Relaxed structures: Hf2Zr2Al3

Biaxial strain was applied to Hf2Zr2Al3 in the (0001) plane. Positive strain is tensile. Indices refer to the conventional cell of the ordered crystal (P6/mmm). The atoms and the rest of the lattice relaxed, so that the only stress is the imposed one.

Hf2Zr2Al3 (P6/mmm), relaxed in PBEsol (GPAW):
{"group": "P6/mmm", "cell": {"a": 5.346, "c": 5.387}, "sites": [["Al", "3g", 0, 0.5, 0.5], ["Hf", "2e", 0, 0, 0.2427], ["Zr", "2c", "1/3", "2/3", 0]]}

Hf2Zr2Al3 (P6/mmm), relaxed in N12 (VASP):
{"group": "P6/mmm", "cell": {"a": 5.37, "c": 5.371}, "sites": [["Al", "3g", 0, 0.5, 0.5], ["Hf", "2e", 0, 0, 0.2417], ["Zr", "2c", "1/3", "2/3", 0]]}

Hf2Zr2Al3 (P6/mmm), relaxed in HSE06 (VASP):
{"group": "P6/mmm", "cell": {"a": 5.38, "c": 5.395}, "sites": [["Al", "3g", 0, 0.5, 0.5], ["Hf", "2e", 0, 0, 0.2413], ["Zr", "2c", "1/3", "2/3", 0]]}

Hf2Zr2Al3 (P6/mmm), -1% biaxial strain in the (0001) plane, relaxed in r2SCAN (VASP):
{"group": "P6/mmm", "cell": {"a": 5.325, "c": 5.449}, "sites": [["Al", "3g", 0, 0.5, 0.5], ["Hf", "2e", 0, 0, 0.2419], ["Zr", "2c", "1/3", "2/3", 0]]}

Hf2Zr2Al3 (P6/mmm), -1% biaxial strain in the (0001) plane, relaxed in PBEsol (GPAW):
{"group": "P6/mmm", "cell": {"a": 5.293, "c": 5.418}, "sites": [["Al", "3g", 0, 0.5, 0.5], ["Hf", "2e", 0, 0, 0.2425], ["Zr", "2c", "1/3", "2/3", 0]]}

Hf2Zr2Al3 (P6/mmm), -1% biaxial strain in the (0001) plane, relaxed in N12 (VASP):
{"group": "P6/mmm", "cell": {"a": 5.316, "c": 5.395}, "sites": [["Al", "3g", 0, 0.5, 0.5], ["Hf", "2e", 0, 0, 0.2419], ["Zr", "2c", "1/3", "2/3", 0]]}

Hf2Zr2Al3 (P6/mmm), -1% biaxial strain in the (0001) plane, relaxed in HSE06 (VASP):
{"group": "P6/mmm", "cell": {"a": 5.326, "c": 5.422}, "sites": [["Al", "3g", 0, 0.5, 0.5], ["Hf", "2e", 0, 0, 0.2411], ["Zr", "2c", "1/3", "2/3", 0]]}

Hf2Zr2Al3 (P6/mmm), +1% biaxial strain in the (0001) plane, relaxed in r2SCAN (VASP):
{"group": "P6/mmm", "cell": {"a": 5.432, "c": 5.389}, "sites": [["Al", "3g", 0, 0.5, 0.5], ["Hf", "2e", 0, 0, 0.2423], ["Zr", "2c", "1/3", "2/3", 0]]}

Hf2Zr2Al3 (P6/mmm), +1% biaxial strain in the (0001) plane, relaxed in PBEsol (GPAW):
{"group": "P6/mmm", "cell": {"a": 5.4, "c": 5.356}, "sites": [["Al", "3g", 0, 0.5, 0.5], ["Hf", "2e", 0, 0, 0.243], ["Zr", "2c", "1/3", "2/3", 0]]}

Hf2Zr2Al3 (P6/mmm), +1% biaxial strain in the (0001) plane, relaxed in N12 (VASP):
{"group": "P6/mmm", "cell": {"a": 5.424, "c": 5.349}, "sites": [["Al", "3g", 0, 0.5, 0.5], ["Hf", "2e", 0, 0, 0.2417], ["Zr", "2c", "1/3", "2/3", 0]]}

Hf2Zr2Al3 (P6/mmm), +1% biaxial strain in the (0001) plane, relaxed in HSE06 (VASP):
{"group": "P6/mmm", "cell": {"a": 5.433, "c": 5.368}, "sites": [["Al", "3g", 0, 0.5, 0.5], ["Hf", "2e", 0, 0, 0.2416], ["Zr", "2c", "1/3", "2/3", 0]]}

Hf2Zr2Al3 (P6/mmm), +2% biaxial strain in the (0001) plane, relaxed in r2SCAN (VASP):
{"group": "P6/mmm", "cell": {"a": 5.486, "c": 5.361}, "sites": [["Al", "3g", 0, 0.5, 0.5], ["Hf", "2e", 0, 0, 0.2425], ["Zr", "2c", "1/3", "2/3", 0]]}

Hf2Zr2Al3 (P6/mmm), +2% biaxial strain in the (0001) plane, relaxed in PBEsol (GPAW):
{"group": "P6/mmm", "cell": {"a": 5.453, "c": 5.329}, "sites": [["Al", "3g", 0, 0.5, 0.5], ["Hf", "2e", 0, 0, 0.2432], ["Zr", "2c", "1/3", "2/3", 0]]}

Hf2Zr2Al3 (P6/mmm), +2% biaxial strain in the (0001) plane, relaxed in N12 (VASP):
{"group": "P6/mmm", "cell": {"a": 5.478, "c": 5.329}, "sites": [["Al", "3g", 0, 0.5, 0.5], ["Hf", "2e", 0, 0, 0.2417], ["Zr", "2c", "1/3", "2/3", 0]]}

Hf2Zr2Al3 (P6/mmm), +2% biaxial strain in the (0001) plane, relaxed in HSE06 (VASP):
{"group": "P6/mmm", "cell": {"a": 5.487, "c": 5.344}, "sites": [["Al", "3g", 0, 0.5, 0.5], ["Hf", "2e", 0, 0, 0.2418], ["Zr", "2c", "1/3", "2/3", 0]]}

Hf2Zr2Al3 (P6/mmm), +2% biaxial strain in the (0001) plane, other dimensions held, relaxed in r2SCAN (VASP):
{"group": "P6/mmm", "cell": {"a": 5.486, "c": 5.417}, "sites": [["Al", "3g", 0, 0.5, 0.5], ["Hf", "2e", 0, 0, 0.2423], ["Zr", "2c", "1/3", "2/3", 0]]}

Hf2Zr2Al3 (P6/mmm), +2% biaxial strain in the (0001) plane, other dimensions held, relaxed in PBEsol (GPAW):
{"group": "P6/mmm", "cell": {"a": 5.453, "c": 5.386}, "sites": [["Al", "3g", 0, 0.5, 0.5], ["Hf", "2e", 0, 0, 0.2429], ["Zr", "2c", "1/3", "2/3", 0]]}

Hf2Zr2Al3 (P6/mmm), +2% biaxial strain in the (0001) plane, other dimensions held, relaxed in N12 (VASP):
{"group": "P6/mmm", "cell": {"a": 5.478, "c": 5.371}, "sites": [["Al", "3g", 0, 0.5, 0.5], ["Hf", "2e", 0, 0, 0.2416], ["Zr", "2c", "1/3", "2/3", 0]]}

Hf2Zr2Al3 (P6/mmm), +2% biaxial strain in the (0001) plane, other dimensions held, relaxed in HSE06 (VASP):
{"group": "P6/mmm", "cell": {"a": 5.487, "c": 5.395}, "sites": [["Al", "3g", 0, 0.5, 0.5], ["Hf", "2e", 0, 0, 0.2416], ["Zr", "2c", "1/3", "2/3", 0]]}
